Zr6MnZn5 (Immm)

The starting structure is a calculated one from the Alexandria database (agm006103446).

The geometry is from r2SCAN (500 eV cutoff) under symmetry constraints. Single-point runs followed with the hybrid HSE06. Values from PBEsol and the machine-learned potential SevenNet-0 follow a separate relaxation.

Computing times, on virtual CPUs of a shared Intel Xeon server
Method | k-points | One run
r2SCAN | 7×7×7 | 2.2 min on 2 CPUs
PBEsol | 7×7×7 | 2.1 min on 2 CPUs
r2SCAN+rVV10 | 7×7×7 | 2.4 min on 1 CPU
HSE06 | 7×7×7 | 86 s on 16 CPUs
HSE12 | 7×7×7 | 1.9 min on 16 CPUs
SevenNet-0 | n/a | under 1 s on 1 CPU
One run is the wall time to compute the 12-atom cell from scratch, at fixed geometry with those k-points, plus any analysis of its bands, orbitals and charges, which differs between methods.

The properties listed below are for a state with no moment on Mn. The formation energy's elemental references include antiferromagnetic fcc Mn. HSE06 tends to make a metal's bands too wide and its moments too large, so a GGA is often nearer to measurement. The density of states is a broadened average over interpolated bands, and can be 20% or more from the value at the Fermi level itself.

data_Zr6MnZn5
_symmetry_space_group_name_H-M 'Immm'
_symmetry_Int_Tables_number 71
_cell_length_a 4.674
_cell_length_b 6.621
_cell_length_c 13.946
_cell_angle_alpha 90
_cell_angle_beta 90
_cell_angle_gamma 90
loop_
_atom_site_label
_atom_site_fract_x
_atom_site_fract_y
_atom_site_fract_z
Mn1 0.5 0 0
Zn1 0 0 0.5
Zn2 0 0 0.1714
Zn3 0 0.5 0.167
Zr1 0 0.2409 0
Zr2 0 0.256 0.3381

Property | r2SCAN | HSE06 | PBEsol | SevenNet-0
Formation energy (eV/atom) | −0.257 | n/a | −0.264 | −0.225
Volume per atom (Å³) | 17.98 | n/a | 17.47 | 18.40
Density of states within 0.4 eV of E_F (states/eV per atom) | 0.52 | 0.41 | 0.56 | n/a

It has no band gap in r2SCAN, and the states at the Fermi level are mainly Zr d. It has none in HSE06 or HSE12 either.

At 0 K, SevenNet-0 finds almost no stiffness against one strain.